Relaxed structures: Mg3Ni4P4

In Mg3Ni4P4, one Ni atom in 12 was replaced by Al, Co or Cu. All runs used one cell of 33 atoms, in which the atoms and the lattice relaxed.

Mg3Ni4P4 (C2/m), relaxed in BEEF-vdW (VASP):
{"group": "C2/m", "cell": {"a": 7.417, "b": 12.354, "c": 3.783, "beta": 120.64}, "sites": [["Mg", "2a", 0, 0, 0], ["Mg", "4h", 0, 0.3756, 0.5], ["Ni", "8j", 0.1995, 0.1746, 0.6994], ["P", "4g", 0, 0.2218, 0], ["P", "4i", 0.1896, 0.5, 0.1893]]}

Mg3Ni4P4 (C2/m), relaxed in HSE06 (our DFT code):
{"group": "C2/m", "cell": {"a": 7.312, "b": 12.222, "c": 3.763, "beta": 120.94}, "sites": [["Mg", "2a", 0, 0, 0], ["Mg", "4h", 0, 0.3746, 0.5], ["Ni", "8j", 0.1998, 0.1746, 0.6997], ["P", "4g", 0, 0.2237, 0], ["P", "4i", 0.1873, 0.5, 0.1871]]}

Al substituting for Ni in Mg3Ni4P4 (C2/m), 1 in 12, relaxed in r2SCAN (our DFT code):
33
Lattice="-1.8954 -3.1766 -6.153 1.8878 3.155 -6.1395 7.575 -6.3367 -0.0065" pbc="T T T"
Mg 3.753 -3.084 -10.829
Ni 1.853 -1.248 -10.193
Ni 5.632 -5.041 -10.084
P 7.567 -6.334 -9.576
P 1.809 -3.089 -8.892
P 5.741 -3.088 -8.868
Al 3.774 -4.423 -8.374
Ni 7.562 -4.467 -8.31
Ni 3.753 -2.002 -8.254
Ni -0.049 -1.906 -8.309
Mg 5.719 -6.44 -7.686
Mg 1.894 -0.03 -7.688
P 7.58 -5.146 -6.173
P -0.005 -1.222 -6.152
P 3.765 1.182 -6.162
Mg 1.896 3.135 -6.151
P 3.805 -7.521 -6.121
P 3.794 -5.136 -6.134
Mg 1.826 -3.156 -6.114
Mg 5.74 -3.152 -6.108
P 3.774 -1.271 -6.107
Mg 5.709 -6.334 -4.609
Mg 1.885 -0.031 -4.638
Ni 3.739 -4.389 -4.052
Ni 7.624 -4.424 -4.049
Ni -0.006 -1.906 -4.004
Ni 3.858 -1.873 -3.883
P 5.696 -3.288 -3.464
P 1.873 -3.169 -3.421
P 0.012 -0.011 -2.741
Ni 1.907 -1.266 -2.152
Ni 5.752 -5.119 -2.079
Mg 3.735 -3.331 -1.55

Al substituting for Ni in Mg3Ni4P4 (C2/m), 1 in 12, relaxed in PBEsol (our DFT code):
33
Lattice="-1.8892 -3.1634 -6.137 1.8829 3.1426 -6.1243 7.5545 -6.312 -0.0069" pbc="T T T"
Mg 3.742 -3.08 -10.799
Ni 1.852 -1.244 -10.17
Ni 5.626 -5.023 -10.064
P 7.547 -6.307 -9.561
P 1.801 -3.074 -8.867
P 5.732 -3.078 -8.842
Al 3.763 -4.405 -8.341
Ni 7.542 -4.444 -8.288
Ni -0.05 -1.896 -8.29
Ni 3.747 -1.983 -8.249
Mg 5.704 -6.407 -7.665
Mg 1.887 -0.032 -7.671
P 7.561 -5.126 -6.157
P 3.797 -7.492 -6.102
P 3.788 -5.112 -6.103
Mg 1.818 -3.153 -6.103
Mg 5.728 -3.141 -6.1
P 3.761 -1.274 -6.094
P -0.003 -1.219 -6.137
P 3.752 1.171 -6.148
Mg 1.892 3.125 -6.135
Mg 5.699 -6.309 -4.596
Mg 1.878 -0.03 -4.626
Ni 3.732 -4.378 -4.024
Ni 7.599 -4.406 -4.037
Ni -0.003 -1.898 -3.99
Ni 3.834 -1.871 -3.883
P 5.68 -3.273 -3.463
P 1.87 -3.152 -3.418
P 0.012 -0.011 -2.727
Ni 5.736 -5.089 -2.078
Ni 1.903 -1.26 -2.146
Mg 3.728 -3.31 -1.539

Al substituting for Ni in Mg3Ni4P4 (C2/m), 1 in 12, relaxed in BEEF-vdW (VASP):
33
Lattice="-1.9061 -3.2215 -6.2252 1.8993 3.1827 -6.203 7.6251 -6.4127 -0.0158" pbc="T T T"
Mg 3.781 -3.138 -10.956
Ni 1.871 -1.287 -10.306
Ni 5.669 -5.11 -10.209
P 7.617 -6.423 -9.705
P 1.826 -3.148 -8.98
P 5.773 -3.144 -8.958
Al 3.801 -4.492 -8.472
Ni 7.613 -4.533 -8.41
Ni -0.048 -1.936 -8.399
Ni 3.772 -2.028 -8.35
Mg 5.764 -6.521 -7.78
Mg 1.904 -0.044 -7.775
P 3.832 -7.605 -6.201
P 3.823 -5.2 -6.223
P 7.628 -5.225 -6.249
Mg 1.836 -3.204 -6.185
Mg 5.781 -3.197 -6.179
P 3.797 -1.295 -6.174
P -0.002 -1.24 -6.22
P 3.788 1.171 -6.227
Mg 5.746 -6.415 -4.666
Mg 1.899 -0.037 -4.685
Ni 3.769 -4.454 -4.102
Ni 7.67 -4.486 -4.105
Ni -0.004 -1.933 -4.047
Ni 3.878 -1.902 -3.932
P 5.733 -3.322 -3.507
P 1.888 -3.211 -3.471
P 0.012 -0.016 -2.764
Ni 1.919 -1.289 -2.174
Ni 5.791 -5.172 -2.11
Mg 3.757 -3.37 -1.569
Mg 0.01 -0.02 -0.017

Al substituting for Ni in Mg3Ni4P4 (C2/m), 1 in 12, relaxed in HSE06 (our DFT code):
33
Lattice="-1.896 -3.161 -6.1632 1.8883 3.134 -6.1468 7.5879 -6.3065 -0.0093" pbc="T T T"
Mg 3.769 -3.051 -10.831
Ni 1.835 -1.252 -10.202
Ni 5.651 -5.018 -10.088
P 7.58 -6.305 -9.582
P 1.811 -3.077 -8.907
P 5.747 -3.066 -8.876
Al 3.784 -4.407 -8.388
Ni 7.585 -4.463 -8.328
Ni -0.045 -1.892 -8.328
Ni 3.733 -2.002 -8.246
Mg 5.724 -6.424 -7.714
Mg 1.901 -0.033 -7.713
P 7.59 -5.15 -6.187
P 3.802 -5.136 -6.162
P -0.004 -1.196 -6.165
P 3.771 1.144 -6.166
Mg 1.897 3.11 -6.166
P 3.819 -7.469 -6.126
Mg 1.836 -3.135 -6.114
Mg 5.748 -3.137 -6.117
P 3.779 -1.235 -6.106
Mg 5.712 -6.296 -4.599
Mg 1.884 -0.04 -4.627
Ni 3.743 -4.355 -4.092
Ni 7.652 -4.411 -4.056
Ni -0.021 -1.894 -4.012
Ni 3.865 -1.853 -3.885
P 5.706 -3.281 -3.483
P 1.872 -3.157 -3.426
P 0.015 -0.014 -2.752
Ni 1.914 -1.265 -2.156
Ni 5.771 -5.098 -2.077
Mg 3.746 -3.342 -1.578

Co substituting for Ni in Mg3Ni4P4 (C2/m), 1 in 12, relaxed in r2SCAN (our DFT code):
33
Lattice="-1.8726 -3.1529 -6.0887 1.8731 3.1588 -6.092 7.501 -6.3175 0.0028" pbc="T T T"
Mg 3.755 -3.143 -10.682
Ni 5.61 -5.059 -10.057
Ni 1.874 -1.26 -10.038
P -0.001 -0.002 -9.466
P 1.91 -3.178 -8.793
P 5.596 -3.177 -8.799
Co 3.756 -4.398 -8.217
Ni 7.499 -4.417 -8.219
Ni 0.025 -1.904 -8.213
Ni 3.757 -1.868 -8.238
Mg 5.635 -6.324 -7.593
Mg 1.877 0.014 -7.6
P 3.746 -7.524 -6.096
P 3.757 -5.109 -6.12
P 7.494 -5.108 -6.08
Mg 1.888 -3.151 -6.088
Mg 5.616 -3.159 -6.081
P 0.006 -1.203 -6.087
P 3.75 -1.193 -6.099
P 3.753 1.21 -6.084
Mg 1.871 3.155 -6.087
Mg 5.62 -6.332 -4.576
Mg 1.877 0.005 -4.572
Ni 3.77 -4.419 -3.979
Ni 0.003 -1.9 -3.962
Ni 3.764 -1.9 -3.972
Ni 7.482 -4.419 -3.939
P 1.88 -3.147 -3.386
P 5.622 -3.138 -3.339
P 7.497 -6.318 -2.705
Ni 5.591 -5.069 -2.135
Ni 1.875 -1.247 -2.125
Mg 3.741 -3.144 -1.512

Co substituting for Ni in Mg3Ni4P4 (C2/m), 1 in 12, relaxed in PBEsol (our DFT code):
33
Lattice="-1.8672 -3.1425 -6.0702 1.8675 3.1495 -6.0739 7.4756 -6.2956 0.0035" pbc="T T T"
Mg 3.743 -3.132 -10.646
Ni 5.593 -5.042 -10.025
Ni 1.867 -1.253 -10.007
P -0.001 -0.001 -9.445
P 1.902 -3.165 -8.76
P 5.578 -3.164 -8.764
Co 3.742 -4.381 -8.19
Ni 7.473 -4.4 -8.193
Ni 0.025 -1.898 -8.19
Ni 3.744 -1.861 -8.213
Mg 5.615 -6.302 -7.571
Mg 1.87 0.016 -7.579
P 3.731 -7.498 -6.076
P 3.744 -5.094 -6.101
P 7.469 -5.09 -6.061
Mg 1.883 -3.141 -6.072
Mg 5.596 -3.148 -6.061
P 0.005 -1.197 -6.068
P 3.738 -1.187 -6.081
P 3.741 1.207 -6.066
Mg 1.866 3.147 -6.068
Mg 5.601 -6.309 -4.559
Mg 1.871 0.005 -4.557
Ni 3.756 -4.403 -3.965
Ni 3.751 -1.893 -3.961
Ni 7.457 -4.403 -3.926
Ni 0.001 -1.893 -3.948
P 1.873 -3.136 -3.385
P 5.604 -3.127 -3.336
P 7.472 -6.296 -2.688
Ni 5.575 -5.052 -2.128
Ni 1.868 -1.244 -2.12
Mg 3.729 -3.134 -1.509

Co substituting for Ni in Mg3Ni4P4 (C2/m), 1 in 12, relaxed in BEEF-vdW (VASP):
33
Lattice="-1.8849 -3.1908 -6.163 1.8851 3.197 -6.1663 7.5464 -6.3918 0.0031" pbc="T T T"
Mg 3.779 -3.18 -10.811
Ni 5.645 -5.116 -10.182
Ni 1.886 -1.277 -10.164
P -0.002 -0.002 -9.593
P 1.922 -3.215 -8.89
P 5.63 -3.214 -8.896
Co 3.778 -4.45 -8.313
Ni 7.542 -4.471 -8.315
Ni 0.026 -1.925 -8.312
Ni 3.781 -1.889 -8.336
Mg 5.669 -6.401 -7.687
Mg 1.888 0.016 -7.696
P 3.768 -7.607 -6.17
P 3.78 -5.175 -6.196
P 7.54 -5.175 -6.153
Mg 1.898 -3.19 -6.164
Mg 5.651 -3.194 -6.152
P 0.004 -1.21 -6.161
P 3.772 -1.2 -6.174
P 3.776 1.218 -6.158
Mg 1.882 3.194 -6.159
Mg 5.655 -6.407 -4.63
Mg 1.888 0.005 -4.626
Ni 3.793 -4.473 -4.033
Ni 7.525 -4.474 -3.989
Ni 0 -1.919 -4.012
Ni 3.788 -1.917 -4.024
P 1.892 -3.185 -3.441
P 5.656 -3.173 -3.388
P 7.542 -6.392 -2.725
Ni 5.626 -5.125 -2.157
Ni 1.888 -1.266 -2.15
Mg 3.763 -3.182 -1.532

Co substituting for Ni in Mg3Ni4P4 (C2/m), 1 in 12, relaxed in HSE06 (our DFT code):
33
Lattice="-1.8704 -3.1356 -6.0945 1.8734 3.1376 -6.0966 7.5119 -6.2875 -0.0008" pbc="T T T"
Mg 0.006 -0.001 -12.185
Mg 3.76 -3.124 -10.689
Ni 5.609 -5.03 -10.085
Ni 1.883 -1.263 -10.048
P 0.001 -0.012 -9.466
P 1.927 -3.168 -8.811
P 5.597 -3.175 -8.823
Co 3.779 -4.392 -8.237
Ni 7.499 -4.41 -8.235
Ni 0.04 -1.894 -8.213
Ni 3.77 -1.861 -8.249
Mg 5.654 -6.3 -7.618
Mg 1.88 0.013 -7.621
P 3.756 -7.457 -6.113
P 3.765 -5.109 -6.134
P 7.506 -5.102 -6.088
Mg 1.889 -3.133 -6.089
Mg 5.625 -3.146 -6.075
P 0.008 -1.173 -6.088
P 3.756 -1.176 -6.108
P 3.756 1.175 -6.087
Mg 5.633 -6.308 -4.571
Mg 1.881 0.006 -4.557
Ni 3.788 -4.404 -3.99
Ni 0.011 -1.883 -3.964
Ni 3.774 -1.887 -3.975
Ni 7.473 -4.403 -3.944
P 1.885 -3.127 -3.379
P 5.629 -3.121 -3.314
P 7.507 -6.287 -2.717
Ni 5.574 -5.048 -2.139
Ni 1.882 -1.243 -2.119
Mg 3.74 -3.121 -1.529

Cu substituting for Ni in Mg3Ni4P4 (C2/m), 1 in 12, relaxed in r2SCAN (our DFT code):
33
Lattice="-1.8859 -3.1551 -6.1258 1.8854 3.1564 -6.1263 7.5386 -6.3092 0.001" pbc="T T T"
Mg 3.757 -3.15 -10.726
Ni 5.666 -5.039 -10.091
Ni 1.881 -1.239 -10.131
P 7.54 -6.301 -9.527
P 1.842 -3.114 -8.866
P 5.692 -3.121 -8.847
Cu 3.763 -4.413 -8.261
Ni 7.538 -4.414 -8.27
Ni -0.026 -1.89 -8.274
Ni 3.767 -1.917 -8.265
Mg 5.653 -6.326 -7.654
Mg 1.884 -0.009 -7.653
P 3.776 -7.503 -6.108
P 3.765 -5.114 -6.077
P 7.547 -5.108 -6.137
Mg 1.862 -3.151 -6.121
Mg 5.674 -3.148 -6.116
P -0.005 -1.202 -6.13
P 3.765 -1.22 -6.121
P 3.767 1.201 -6.136
Mg 5.668 -6.293 -4.598
Mg 1.882 -0.004 -4.615
Ni 3.739 -4.402 -3.966
Ni 7.567 -4.404 -4.008
Ni -0.001 -1.894 -3.986
Ni 3.759 -1.891 -3.968
P 1.879 -3.151 -3.393
P 5.658 -3.196 -3.445
P 0.005 0.003 -2.733
Ni 5.682 -5.058 -2.122
Ni 1.89 -1.261 -2.143
Mg 3.77 -3.194 -1.523
Mg 0.003 -0.002 -0.006

Cu substituting for Ni in Mg3Ni4P4 (C2/m), 1 in 12, relaxed in PBEsol (our DFT code):
33
Lattice="-1.8798 -3.1446 -6.1071 1.8798 3.1445 -6.107 7.5152 -6.2867 -0.0001" pbc="T T T"
Mg 3.747 -3.142 -10.691
Ni 5.646 -5.023 -10.061
Ni 1.876 -1.237 -10.098
P 7.517 -6.28 -9.507
P 1.837 -3.104 -8.829
P 5.674 -3.112 -8.814
Cu 3.751 -4.4 -8.237
Ni 7.517 -4.397 -8.246
Ni -0.026 -1.883 -8.25
Ni 3.755 -1.912 -8.24
Mg 5.636 -6.3 -7.631
Mg 1.878 -0.011 -7.631
P 3.765 -7.479 -6.092
P 3.754 -5.094 -6.06
P 7.524 -5.09 -6.118
Mg 1.857 -3.142 -6.102
Mg 5.656 -3.137 -6.105
P -0.005 -1.199 -6.111
P 3.753 -1.217 -6.101
P 3.755 1.193 -6.116
Mg 5.65 -6.273 -4.585
Mg 1.876 -0.005 -4.599
Ni 3.731 -4.387 -3.952
Ni 7.54 -4.39 -3.994
Ni -0.001 -1.889 -3.972
Ni 3.75 -1.885 -3.953
P 5.64 -3.182 -3.442
P 1.873 -3.141 -3.39
P 0.005 0.001 -2.717
Ni 5.665 -5.036 -2.122
Ni 1.883 -1.256 -2.137
Mg 3.759 -3.179 -1.518
Mg 0.004 -0.003 -0.006

Cu substituting for Ni in Mg3Ni4P4 (C2/m), 1 in 12, relaxed in BEEF-vdW (VASP):
33
Lattice="-1.8977 -3.1952 -6.1986 1.8982 3.1932 -6.1977 7.589 -6.3867 -0.0013" pbc="T T T"
Mg 3.782 -3.192 -10.851
Ni 1.895 -1.26 -10.253
Ni 5.702 -5.1 -10.214
P 7.592 -6.38 -9.654
P 1.855 -3.154 -8.959
P 5.73 -3.162 -8.94
Cu 3.787 -4.476 -8.358
Ni 7.591 -4.473 -8.367
Ni -0.025 -1.91 -8.37
Ni 3.79 -1.938 -8.36
Mg 5.693 -6.405 -7.749
Mg 1.898 -0.012 -7.745
P 3.802 -7.589 -6.183
P 3.791 -5.189 -6.152
P 7.598 -5.18 -6.211
Mg 1.874 -3.189 -6.191
Mg 5.712 -3.189 -6.191
P -0.005 -1.212 -6.202
P 3.79 -1.23 -6.193
P 3.794 1.206 -6.208
Mg 5.705 -6.371 -4.652
Mg 1.896 -0.004 -4.668
Ni 7.618 -4.463 -4.06
Ni 3.764 -4.461 -4.017
Ni 0 -1.915 -4.034
Ni 3.787 -1.912 -4.015
P 5.696 -3.237 -3.5
P 1.892 -3.19 -3.443
P 0.006 0.002 -2.755
Ni 1.902 -1.279 -2.166
Ni 5.721 -5.115 -2.149
Mg 3.794 -3.237 -1.543
Mg 0.004 -0.003 -0.009

Cu substituting for Ni in Mg3Ni4P4 (C2/m), 1 in 12, relaxed in HSE06 (our DFT code):
33
Lattice="-1.8923 -3.1393 -6.1348 1.8898 3.1466 -6.1378 7.5464 -6.2754 0.0053" pbc="T T T"
Mg 3.75 -3.14 -10.725
Ni 5.699 -4.988 -10.094
Ni 1.878 -1.229 -10.144
P 0.003 0.012 -9.531
P 1.834 -3.096 -8.888
P 5.707 -3.09 -8.871
Ni 7.532 -4.402 -8.284
Ni -0.032 -1.873 -8.288
Ni 3.792 -1.883 -8.29
Cu 3.768 -4.377 -8.25
Mg 5.642 -6.309 -7.68
Mg 1.885 -0.005 -7.679
P 7.556 -5.102 -6.152
P 3.776 -7.445 -6.099
P 3.767 -5.112 -6.068
Mg 1.861 -3.131 -6.139
Mg 5.683 -3.125 -6.101
P -0.01 -1.176 -6.142
P 3.767 -1.182 -6.143
P 3.775 1.18 -6.147
Mg 5.684 -6.241 -4.585
Mg 1.881 0.001 -4.612
Ni 3.716 -4.384 -3.966
Ni 7.606 -4.37 -4.026
Ni 0.003 -1.879 -3.989
Ni 3.73 -1.877 -3.992
P 5.664 -3.185 -3.453
P 1.878 -3.128 -3.386
P 0.005 0.012 -2.745
Ni 5.675 -5.045 -2.107
Ni 1.894 -1.262 -2.149
Mg 3.788 -3.176 -1.541
Mg -0.001 -0.004 -0.014
